Computed properties of EuTaS4 (C2/c)

EuTaS4 was built from EuTaO4 (C2/c) by replacing O by S.

VASP relaxed the cell in PBEsol, with PBE PAW potentials (S, Eu, Ta_pv), a 520 eV cutoff, Gaussian smearing of 0.1 eV. A copy was also relaxed with the machine-learned potential SevenNet-0.

Computing times, on virtual CPUs of a shared Intel Xeon server
Method | k-points | One run
PBEsol (VASP) | 6×6×7 | 23 min on 16 CPUs
SevenNet-0 | n/a | under 1 s on 1 CPU
One run is the wall time to compute the 12-atom cell from scratch, at fixed geometry with those k-points, plus any analysis of its bands, orbitals and charges, which differs between methods.

The formation energy's elemental references include the S8 molecule. PBEsol: Without U the 4f levels lie too near the Fermi level. The density of states is a broadened average over interpolated bands, and can be 20% or more from the value at the Fermi level itself. The spins were started parallel, and another order may lie lower. A review of the runs doubts the density of states from PBEsol (VASP), as the average over energy may be far from the value at the Fermi level itself, and can even change the other way.

The crystal is monoclinic (C2/c). Its primitive cell in POSCAR format:
EuTaS4
1.0
3.8838 -6.708 0.0921
3.8838 6.708 0.0921
-3.5167 0 4.8901
S Eu Ta
8 2 2
Direct
0.8346 0.4128 0.6229
0.1654 0.5872 0.3771
0.5872 0.1654 0.8771
0.4128 0.8346 0.1229
0.7804 0.7084 0.2285
0.2196 0.2916 0.7715
0.2916 0.2196 0.2715
0.7084 0.7804 0.7285
0.8707 0.1293 0.25
0.1293 0.8707 0.75
0.4195 0.5805 0.25
0.5805 0.4195 0.75

Property | Method and value
Formation energy (eV/atom) | PBEsol gives −1.247, SevenNet-0 gives −1.213
Spin moment per atom (μB) | PBEsol gives 1.02
Volume per atom (Å³) | PBEsol gives 21.60, SevenNet-0 gives 23.37
Bulk modulus (GPa) | SevenNet-0 gives 41
Density of states within 0.4 eV of E_F (states/eV per atom) | PBEsol gives 1.26

It has no band gap in PBEsol, and the states at the Fermi level are mainly Eu f.

At 0 K, SevenNet-0 finds no imaginary vibration in a supercell of 24 atoms.